Relaxed structures: LiCdH2

In LiCdH2 at 10 GPa, every Cd atom was replaced by Mg, Ni or Hg. Each began in the structure of LiCdH2, and the atoms and the lattice relaxed at 10 GPa within its symmetry.

LiMgH2 (P4/mmm), at 10 GPa, relaxed in r2SCAN (VASP):
{"group": "P4/mmm", "cell": {"a": 3.562, "c": 3.034}, "sites": [["H", "2e", 0, 0.5, 0.5], ["Li", "1a", 0, 0, 0], ["Mg", "1d", 0.5, 0.5, 0.5]]}

LiMgH2 (P4/mmm), at 10 GPa, relaxed in LDA (GPAW):
{"group": "P4/mmm", "cell": {"a": 3.552, "c": 2.942}, "sites": [["H", "2e", 0, 0.5, 0.5], ["Li", "1a", 0, 0, 0], ["Mg", "1d", 0.5, 0.5, 0.5]]}

LiNiH2 (P4/mmm), at 10 GPa, relaxed in r2SCAN (VASP):
{"group": "P4/mmm", "cell": {"a": 3.138, "c": 2.594}, "sites": [["H", "2e", 0, 0.5, 0.5], ["Li", "1a", 0, 0, 0], ["Ni", "1d", 0.5, 0.5, 0.5]]}

LiNiH2 (P4/mmm), at 10 GPa, relaxed in PBEsol (VASP):
{"group": "P4/mmm", "cell": {"a": 3.144, "c": 2.566}, "sites": [["H", "2e", 0, 0.5, 0.5], ["Li", "1a", 0, 0, 0], ["Ni", "1d", 0.5, 0.5, 0.5]]}

LiNiH2 (P4/mmm), at 10 GPa, relaxed in LDA (GPAW):
{"group": "P4/mmm", "cell": {"a": 3.118, "c": 2.545}, "sites": [["H", "2e", 0, 0.5, 0.5], ["Li", "1a", 0, 0, 0], ["Ni", "1d", 0.5, 0.5, 0.5]]}

LiHgH2 (P4/mmm), at 10 GPa, relaxed in r2SCAN (VASP):
{"group": "P4/mmm", "cell": {"a": 3.769, "c": 2.858}, "sites": [["H", "2e", 0, 0.5, 0.5], ["Hg", "1d", 0.5, 0.5, 0.5], ["Li", "1a", 0, 0, 0]]}

LiHgH2 (P4/mmm), at 10 GPa, relaxed in PBEsol (VASP):
{"group": "P4/mmm", "cell": {"a": 3.751, "c": 2.837}, "sites": [["H", "2e", 0, 0.5, 0.5], ["Hg", "1d", 0.5, 0.5, 0.5], ["Li", "1a", 0, 0, 0]]}

LiHgH2 (P4/mmm), at 10 GPa, relaxed in LDA (GPAW):
{"group": "P4/mmm", "cell": {"a": 3.729, "c": 2.812}, "sites": [["H", "2e", 0, 0.5, 0.5], ["Hg", "1d", 0.5, 0.5, 0.5], ["Li", "1a", 0, 0, 0]]}
